Computed properties of TiCr5In2 (P-4m2)

TiCr5In2 was derived from TiCr5Ga2 (P-4m2) by replacing Ga by In. Relaxed with r2SCAN (GPAW) in place of r2SCAN (VASP), this cell has a mean distance to the nearest neighbour of 2.35 Å in place of 2.32 Å, so its geometry is uncertain.

r2SCAN: meta-GGA DFT (VASP), gave the structure
HSE06: hybrid DFT (VASP), at the r2SCAN geometry
PBEsol: plane-wave DFT (GPAW), relaxed for itself
PET-OMat-S: machine-learned potential, relaxed for itself

Computing times, on virtual CPUs of a shared AMD EPYC server
Method | k-points | One run
r2SCAN (VASP) | 9×9×9 | not given
r2SCAN (GPAW) | 9×9×9 | 4.3 min on 8 CPUs
PBEsol (GPAW) | 9×9×9 | 2.6 min on 6 CPUs
revTPSS (VASP) | 9×9×9 | not given
OFR2 (VASP) | 9×9×9 | not given
HSE06 (VASP) | 8×8×8 | not given
PET-OMat-S | n/a | under 1 s on 1 CPU
One run is the wall time to compute the 8-atom cell from scratch, at fixed geometry with those k-points, plus any analysis of its bands, orbitals and charges, which differs between methods. HSE06 (VASP) takes its exact exchange from every second k-point along each axis.

The properties listed below are for a state with no moment on Cr. HSE06 tends to make a metal's bands too wide and its moments too large, so a GGA is often nearer to measurement. The density of states is a broadened average over interpolated bands, and can be 20% or more from the value at the Fermi level itself.

data_TiCr5In2
_symmetry_space_group_name_H-M 'P-4m2'
_symmetry_Int_Tables_number 115
_cell_length_a 4.947
_cell_length_b 4.947
_cell_length_c 4.674
_cell_angle_alpha 90
_cell_angle_beta 90
_cell_angle_gamma 90
loop_
_atom_site_label
_atom_site_fract_x
_atom_site_fract_y
_atom_site_fract_z
Ti1 0 0 0
Cr1 0 0 0.5
Cr2 0.5 0.286 0.2377
In1 0 0.5 0.2701

Property | Method and value
Formation energy (eV/atom) | r2SCAN gives 0.482, PET-OMat-S gives 0.333
Volume per atom (Å³) | r2SCAN gives 14.30, PBEsol gives 13.90, PET-OMat-S gives 14.69
Bulk modulus (GPa) | PET-OMat-S gives 105
Density of states at E_F (states/eV per atom) | r2SCAN gives 0.72, HSE06 gives 0.42, PBEsol gives 0.78

It has no band gap in r2SCAN, and the states at the Fermi level are mainly Cr d. It has none in HSE06 either.

At 0 K, PET-OMat-S finds a vibration that is very soft or unstable. In r2SCAN it is unstable against its elements.